Orthorhombic TmVMn4Fe7 from first principles

The starting structure is that of HoTiFe11 (Imm2), with Ho replaced by Tm, Ti replaced by V, and the Fe on one of its sites replaced by Mn.

Method
VASP relaxed the atoms and the lattice in PBE, with PBE PAW potentials (V_pv, Mn_pv, Fe_pv, Tm_3), a 520 eV cutoff, Gaussian smearing of 0.1 eV and 6×6×6 k-points along the computed cell's own vectors. The spins are collinear and spin–orbit coupling is left out, so no moment has an orbital part. An atom's moment is the part within a sphere round it, so the atoms' moments needn't add up to the cell's. In a test, such moments on V to Ni lay typically 0.2 to 0.4 μB from measured ordered moments. In a test, a search of spin orders like the one below ended with antiparallel spins for three in four known antiferromagnets, and with parallel ones for seven in eight ferromagnets.

Computing times, on virtual CPUs of a shared server
Method | k-points | Work | Runs | Total CPU time
PBE (VASP) | 6×6×6 | 1 cell of 13 atoms, relaxed | 7 | 55 h
A total includes any relaxation, mostly from another method's geometry, and further runs for band edges, spin states, other properties or references, whose cells and meshes can differ.

The 4f electrons of Tm are frozen in the core, as in Tm³⁺, so no computed moment includes theirs. By Hund's rules the free ion has 7 μB, from spin and orbit together, and a crystal's field can lower that. The PBE formation energy is against the pure elements, each relaxed by the same method, and has no fitted corrections. In a test on known compounds, such values lay typically 0.05 eV per atom from measured enthalpies, and over 0.18 in one case of ten. It doesn't show whether the crystal is stable against other compounds.

Results
Property | Method and value
Net spin moment of the 13-atom cell, without the 4f electrons of Tm | PBE gives 13.35 μB
Formation energy | PBE gives −0.022 eV/atom
Volume | PBE gives 12.36 Å³ per atom

In PBE the state given has antiparallel spins that don't cancel, and no gap or one of under 0.1 eV. Its spins started with sizes of 2.5 μB on V, 4 μB on Mn and 3 μB on Fe. The crystal was first relaxed from a start with parallel spins, and one other pattern of signs was then tried at that geometry. The first state is the one given. The other had antiparallel spins that don't cancel, with a net moment of 10.05 μB for this cell, and lay 18 meV per atom of Fe, Mn or V above it. An order that wasn't tried may lie lower. The relaxation kept the symmetry of the atoms and their starting spins. Any distortions of under 0.02 Å were then averaged out.

Structure
The crystal is orthorhombic (Imm2). Its 13-atom cell in JSON:
{"lattice_angstrom": [[-2.3013, 4.1696, 4.1872], [2.3013, -4.1696, 4.1872], [2.3013, 4.1696, -4.1872]], "species": ["V", "Mn", "Mn", "Mn", "Mn", "Fe", "Fe", "Fe", "Fe", "Fe", "Fe", "Fe", "Tm"], "fractional": [[0.3721, 0.3721, 0.0], [0.999, 0.0003, 0.5029], [0.999, 0.4961, 0.9987], [0.4973, 0.0003, 0.0013], [0.4973, 0.4961, 0.4971], [0.7701, 0.2701, 0.5], [0.2279, 0.7279, 0.5], [0.7871, 0.5008, 0.2863], [0.2145, 0.5008, 0.7137], [0.6415, 0.6415, 0.0], [0.3559, 0.9984, 0.3575], [0.6409, 0.9984, 0.6425], [0.9973, 0.9973, 0.0]]}

Spin moments in μB, without the 4f electrons of Tm, in the same order of atoms:
PBE: −0.70 0.41 0.41 0.41 0.41 1.80 1.18 1.93 1.93 1.74 2.13 2.13 −0.21